Relaxed structures: Mg6InGa5

One point defect at a time was put into Mg6InGa5: Mg vacancy (next to 6 Ga, 2 In and 4 Mg); Ga vacancy (site 3 of 3); Ga interstitial. The perfect cell has 24 atoms. Its lattice was held, and the atoms relaxed.

Mg6InGa5 (C2/m), relaxed in r2SCAN+D3(BJ)-ATM:
{"group": "C2/m", "cell": {"a": 9.143, "b": 12.829, "c": 4.303, "beta": 116.44}, "sites": [["Ga", "2d", 0, 0.5, 0.5], ["Ga", "4g", 0, 0.3258, 0], ["Ga", "4h", 0, 0.1643, 0.5], ["In", "2a", 0, 0, 0], ["Mg", "4i", 0.2321, 0.5, 0.2313], ["Mg", "8j", 0.24, 0.331, 0.7389]]}

A neutral Mg vacancy (next to 6 Ga, 2 In and 4 Mg) in Mg6InGa5 (C2/m), 24-atom cell, relaxed in r2SCAN:
23
Lattice="4.6951 -6.4423 0.017 4.6951 6.4423 0.017 -4.1484 0 7.5824" pbc="T T T"
In 9.292 0 0.154
Mg 6.24 0 0.797
Mg 1.824 -2.034 1.107
Mg 1.824 2.034 1.107
Ga 3.605 -4.247 1.874
Ga 3.605 4.247 1.874
Ga 3.6 0 2.079
Mg 5.454 -2.173 2.835
Mg 5.454 2.173 2.835
In -1.988 0 3.679
Ga 2.663 -2.162 3.828
Ga 2.663 2.162 3.828
Mg -0.113 -2.103 4.68
Mg -0.113 2.103 4.68
Mg 4.471 0 4.788
Ga 1.683 0 5.477
Ga 1.581 -4.326 5.737
Ga 1.581 4.326 5.737
Mg 3.303 -2.239 6.626
Mg 3.303 2.239 6.626
Mg -1.073 0 6.73
Ga 0.526 -2.317 7.598
Ga 0.526 2.317 7.598

A neutral Mg vacancy (next to 6 Ga, 2 In and 4 Mg) in Mg6InGa5 (C2/m), 24-atom cell, relaxed in PBEsol:
23
Lattice="4.7194 -6.4449 -0.0144 4.7194 6.4449 -0.0144 -4.2205 0 7.56" pbc="T T T"
In 9.326 0 0.119
Mg 6.264 0 0.748
Mg 1.812 -2.037 1.078
Mg 1.812 2.037 1.078
Ga 3.609 -4.235 1.844
Ga 3.609 4.235 1.844
Ga 3.601 0 2.031
Mg 5.471 -2.165 2.785
Mg 5.471 2.165 2.785
In -2.006 0 3.659
Ga 2.655 -2.161 3.785
Ga 2.655 2.161 3.785
Mg -0.14 -2.111 4.652
Mg 4.48 0 4.736
Mg -0.14 2.111 4.652
Ga 1.654 0 5.408
Ga 1.561 -4.33 5.686
Ga 1.561 4.33 5.686
Mg 3.278 -2.231 6.568
Mg 3.278 2.231 6.568
Mg -1.145 0 6.679
Ga 0.47 -2.302 7.544
Ga 0.47 2.302 7.544

A neutral Mg vacancy (next to 6 Ga, 2 In and 4 Mg) in Mg6InGa5 (C2/m), 24-atom cell, relaxed in r2SCAN+D3(BJ)-ATM:
23
Lattice="4.6792 -6.4146 -0.0026 4.6792 6.4146 -0.0026 -4.1659 0 7.5305" pbc="T T T"
In 9.265 0 0.121
Mg 6.221 0 0.77
Mg 1.813 -2.032 1.08
Mg 1.813 2.032 1.08
Ga 3.589 -4.233 1.845
Ga 3.589 4.233 1.845
Ga 3.576 0 2.037
Mg 5.424 -2.164 2.79
Mg 5.424 2.164 2.79
In -1.994 0 3.657
Ga 2.634 -2.144 3.78
Ga 2.634 2.144 3.78
Mg -0.133 -2.099 4.642
Mg -0.133 2.099 4.642
Mg 4.437 0 4.725
Ga 1.649 0 5.414
Ga 1.554 -4.309 5.679
Ga 1.554 4.309 5.679
Mg 3.265 -2.222 6.553
Mg 3.265 2.222 6.553
Mg -1.104 0 6.67
Ga 0.491 -2.297 7.526
Ga 0.491 2.297 7.526

A neutral Ga vacancy (site 3 of 3) in Mg6InGa5 (C2/m), 24-atom cell, relaxed in r2SCAN:
23
Lattice="4.6951 -6.4423 0.017 4.6951 6.4423 0.017 -4.1484 0 7.5824" pbc="T T T"
In 4.68 -6.39 0.058
Ga 4.719 2.262 0.141
Mg 6.388 -0.034 0.902
Mg 1.866 2.193 0.945
Mg 2.047 -2.195 1.038
Ga 3.658 0.075 1.913
Ga 3.658 4.344 1.913
Mg 5.27 -2.195 2.788
Mg 0.928 -0.034 2.924
Mg 5.45 2.193 2.881
Ga 2.597 2.262 3.684
In 2.636 -6.39 3.768
Ga 2.589 -2.272 3.895
Mg 4.302 -0.002 4.689
Mg -0.277 -2.185 4.753
Mg -0.052 2.151 4.878
Ga 1.584 -4.285 5.704
Ga 1.584 -0.217 5.704
Ga 1.584 4.457 5.704
Mg 3.22 2.151 6.529
Mg 3.445 -2.185 6.654
Mg -1.135 -0.002 6.719
Ga 0.579 -2.272 7.513

A neutral Ga vacancy (site 3 of 3) in Mg6InGa5 (C2/m), 24-atom cell, relaxed in PBEsol:
23
Lattice="4.7194 -6.4449 -0.0144 4.7194 6.4449 -0.0144 -4.2205 0 7.56" pbc="T T T"
In -0.006 0.026 0.044
Ga 4.761 2.253 0.049
Mg 6.429 -0.023 0.86
Mg 1.874 2.19 0.939
Mg 2.041 -2.2 1.012
Ga 3.664 0.063 1.876
Ga 3.664 4.33 1.876
Mg 5.287 -2.2 2.74
Mg 5.455 2.19 2.813
Mg 0.899 -0.023 2.891
In 2.615 -6.419 3.721
Ga 2.567 2.253 3.702
Ga 2.576 -2.239 3.838
Mg 4.314 0.002 4.642
Mg -0.289 -2.182 4.727
Mg -0.161 2.156 4.791
Ga 1.554 -4.293 5.656
Ga 1.554 -0.145 5.656
Ga 1.554 4.399 5.656
Mg 3.269 2.156 6.52
Mg 3.397 -2.182 6.584
Mg -1.206 0.002 6.669
Ga 0.532 -2.239 7.473

A neutral Ga vacancy (site 3 of 3) in Mg6InGa5 (C2/m), 24-atom cell, relaxed in r2SCAN+D3(BJ)-ATM:
23
Lattice="4.6792 -6.4146 -0.0026 4.6792 6.4146 -0.0026 -4.1659 0 7.5305" pbc="T T T"
In 4.669 -6.371 0.039
Ga 4.713 2.245 0.097
Mg 6.37 -0.03 0.871
Mg 1.86 2.183 0.932
Mg 2.034 -2.187 1.017
Ga 3.638 0.072 1.88
Ga 3.638 4.319 1.88
Mg 5.242 -2.187 2.743
Mg 5.416 2.183 2.828
Mg 0.905 -0.03 2.889
In 2.607 -6.371 3.721
Ga 2.562 2.245 3.663
Ga 2.565 -2.251 3.841
Mg 4.275 0.001 4.635
Mg -0.29 -2.176 4.713
Mg -0.105 2.145 4.811
Ga 1.555 -4.268 5.645
Ga 1.555 -0.191 5.645
Ga 1.555 4.418 5.645
Mg 3.214 2.145 6.479
Mg 3.399 -2.176 6.578
Mg -1.165 0.001 6.656
Ga 0.545 -2.251 7.45

A neutral Ga interstitial in Mg6InGa5 (C2/m), 24-atom cell, relaxed in r2SCAN:
25
Lattice="4.6951 -6.4423 0.017 4.6951 6.4423 0.017 -4.1484 0 7.5824" pbc="T T T"
Ga 4.79 -1.705 0.057
In 4.784 6.138 0.102
Ga 4.431 2.276 0.251
Mg 6.575 0.334 0.765
Mg 2.069 -2.321 0.882
Mg 1.716 2.213 0.905
Ga 3.69 0.144 1.847
Ga 3.593 4.291 1.931
Ga 3.683 -4.293 2.204
Mg 5.345 -2.01 2.764
Mg 0.909 -0.116 2.867
Mg 5.465 2.247 2.86
Ga 2.615 2.226 3.438
Ga 2.604 -2.173 3.836
In 7.314 -0.003 3.76
Mg -0.395 -2.311 4.848
Mg 4.201 0.217 4.79
Mg -0.152 2.214 4.754
Ga 1.828 -4.258 5.453
Ga 1.404 4.576 5.52
Ga 1.424 -0.258 5.575
Ga 2.207 2.179 6.035
Mg 3.303 -2.144 6.636
Mg -1.276 0.08 6.639
Mg -0.205 -4.163 7.131

A neutral Ga interstitial in Mg6InGa5 (C2/m), 24-atom cell, relaxed in PBEsol:
25
Lattice="4.7194 -6.4449 -0.0144 4.7194 6.4449 -0.0144 -4.2205 0 7.56" pbc="T T T"
Ga 4.825 -1.714 0.031
In 4.814 6.148 0.065
Ga 4.445 2.272 0.214
Mg 6.612 0.333 0.72
Mg 2.064 -2.331 0.842
Mg 1.723 2.216 0.877
Ga 3.681 0.128 1.823
Ga 3.592 4.299 1.892
Ga 3.685 -4.288 2.163
Mg 5.367 -2.022 2.722
Mg 0.887 -0.099 2.84
Mg 5.469 2.248 2.807
Ga 2.607 2.227 3.411
In 7.33 0.002 3.684
Ga 2.607 -2.162 3.775
Mg 4.194 0.208 4.727
Mg -0.198 2.214 4.74
Mg -0.428 -2.297 4.807
Ga 1.804 -4.255 5.413
Ga 1.397 -0.262 5.532
Ga 1.385 4.577 5.48
Ga 2.162 2.172 5.99
Mg 3.283 -2.136 6.572
Mg -1.325 0.072 6.61
Mg -0.257 -4.166 7.069

A neutral Ga interstitial in Mg6InGa5 (C2/m), 24-atom cell, relaxed in r2SCAN+D3(BJ)-ATM:
25
Lattice="4.6792 -6.4146 -0.0026 4.6792 6.4146 -0.0026 -4.1659 0 7.5305" pbc="T T T"
Ga 4.776 -1.698 0.034
In 4.77 6.114 0.078
Ga 4.414 2.266 0.225
Mg 6.554 0.335 0.731
Mg 2.06 -2.316 0.859
Mg 1.711 2.204 0.88
Ga 3.669 0.143 1.817
Ga 3.571 4.274 1.897
Ga 3.662 -4.28 2.17
Mg 5.314 -2.012 2.718
Mg 0.895 -0.107 2.837
Mg 5.433 2.239 2.811
Ga 2.59 2.219 3.397
In 7.271 -0.002 3.695
Ga 2.58 -2.163 3.789
Mg 4.166 0.213 4.726
Mg -0.18 2.205 4.724
Mg -0.411 -2.297 4.803
Ga 1.795 -4.242 5.4
Ga 1.397 -0.256 5.521
Ga 1.383 4.557 5.467
Ga 2.174 2.169 5.971
Mg 3.263 -2.13 6.565
Mg -1.3 0.074 6.587
Mg -0.233 -4.143 7.066
